Relaxed structures: HfAgZn6

In HfAgZn6, every Hf atom was replaced by Sc or Zr. Each began in the structure of HfAgZn6, and the atoms and the lattice relaxed within its symmetry.

ScAgZn6 (P4/mmm), relaxed in PBEsol (VASP):
{"group": "P4/mmm", "cell": {"a": 4.143, "c": 7.104}, "sites": [["Ag", "1b", 0, 0, 0.5], ["Sc", "1a", 0, 0, 0], ["Zn", "1c", 0.5, 0.5, 0], ["Zn", "1d", 0.5, 0.5, 0.5], ["Zn", "4i", 0, 0.5, 0.2596]]}

ZrAgZn6 (P4/mmm), relaxed in PBEsol (VASP):
{"group": "P4/mmm", "cell": {"a": 4.153, "c": 7.083}, "sites": [["Ag", "1b", 0, 0, 0.5], ["Zn", "1c", 0.5, 0.5, 0], ["Zn", "1d", 0.5, 0.5, 0.5], ["Zn", "4i", 0, 0.5, 0.2606], ["Zr", "1a", 0, 0, 0]]}
